Au3PSe4 (I-42m)

This crystal was modelled from Cu3PSe4 (I-42m) by replacing Cu by Au.

How was it computed?
PBEsol: plane-wave DFT (VASP), gave the structure
PET-OMAD-S: machine-learned potential, relaxed for itself
r2SCAN: meta-GGA DFT (VASP), relaxed for itself

Computing times, on virtual CPUs of a shared Intel Xeon server
Method | k-points | One run
PBEsol (VASP) | 6×6×6 | 98 s on 1 CPU
r2SCAN (VASP) | 6×6×6 | 2.8 min on 6 CPUs
HSE06 (VASP) | 3×3×3 | 4.5 min on 16 CPUs
PET-OMAD-S | n/a | under 1 s on 1 CPU
One run is the wall time to compute the 8-atom cell from scratch, at fixed geometry with those k-points, plus any analysis of its bands, orbitals and charges, which differs between methods. Semilocal runs correct the energies, forces and stresses of HSE06 (VASP) for a coarse k-mesh, and a single run's time leaves them out.

A machine-learned potential finds that this structure, once disturbed, distorts and gains at least 80 meV per atom. The formation energy's elemental references include orthorhombic P.

Where are the atoms?
data_Au3PSe4
_symmetry_space_group_name_H-M 'I-42m'
_symmetry_Int_Tables_number 121
_cell_length_a 5.799
_cell_length_b 5.799
_cell_length_c 11.41
_cell_angle_alpha 90
_cell_angle_beta 90
_cell_angle_gamma 90
loop_
_atom_site_label
_atom_site_fract_x
_atom_site_fract_y
_atom_site_fract_z
P1 0 0 0.5
Au1 0 0 0
Au2 0 0.5 0.25
Se1 0.2702 0.2702 0.117

P has 4 Se at 2.31 Å; Au has 4 Se at 2.56 to 2.59 Å.

What is known of its stability?
At 0 K, PBEsol finds it unstable, with imaginary vibration at the zone centre (down to 25i cm⁻¹). In PBEsol it is unstable against its elements.

What does the calculation predict?
Property | PBEsol | PET-OMAD-S | r2SCAN
Formation energy (eV/atom) | 0.097 | 0.089 | 0.067
Volume per atom (Å³) | 23.98 | 23.81 | 24.49
Highest TO phonon at Γ (cm⁻¹) | 314 | 333 | 326

It has no band gap in PBEsol. Local-orbital vdW-DF in the program SIESTA disagrees on the volume per atom, giving 28.21 Å³. The hybrid TPSSh in the program VASP has no result, as it failed a test of convergence.